Monoclinic In7P4As2Sb from first principles

This crystal was modelled from Ga7P4As2Sb (Cm; itself made from GaP by substitution) by replacing Ga by In.

VASP relaxed the cell in PBEsol, with PBE PAW potentials (P, As, In_d, Sb), a 450 eV cutoff, Gaussian smearing of 0.02 eV. That geometry also served for the hybrid PBE0 (VASP). A copy was also relaxed with the machine-learned potential SevenNet-l3i5.

Computing times, on virtual CPUs of a shared server
Method | k-points | One run
PBEsol (VASP) | 7×7×2 | not given
r2SCAN (GPAW) | 7×7×2 | 31 min on 8 CPUs
PBE0 (VASP) | 4×4×1 | not given
SevenNet-l3i5 | n/a | under 1 s on 1 CPU
One run is the wall time to compute the 14-atom cell from scratch, at fixed geometry with those k-points, plus any analysis of its bands, orbitals and charges, which differs between methods.

The formation energy's elemental references include orthorhombic P.

data_In7P4As2Sb
_symmetry_space_group_name_H-M 'Cm'
_symmetry_Int_Tables_number 8
_cell_length_a 14.13
_cell_length_b 4.261
_cell_length_c 12.8
_cell_angle_alpha 90
_cell_angle_beta 95.72
_cell_angle_gamma 90
loop_
_atom_site_label
_atom_site_fract_x
_atom_site_fract_y
_atom_site_fract_z
P1 0.9641 0 0.6006
P2 0.1074 0 0.1912
P3 0.6782 0 0.4683
P4 0.2522 0 0.7403
In1 0.0019 0 0.0188
In2 0.5737 0 0.2933
In3 0.1408 0 0.5691
In4 0.7267 0 0.8463
In5 0.2786 0 0.1437
In6 0.8534 0 0.4304
In7 0.4247 0 0.6994
As1 0.3907 0 0.3213
As2 0.8188 0 0.0361
Sb1 0.538 0 0.8913

Property | PBEsol | PBE0 | SevenNet-l3i5
Band gap (eV) | 0.00 | 1.28 | n/a
Formation energy (eV/atom) | −0.166 | n/a | −0.209
Volume per atom (Å³) | 27.39 | n/a | 28.65
Bulk modulus (GPa) | n/a | n/a | 50

It has no band gap in PBEsol. Local-orbital PBE+D4 in the program CP2K has no result, as its relaxation didn't settle in 14 steps.

At 0 K, SevenNet-l3i5 finds no imaginary vibration in a supercell of 56 atoms.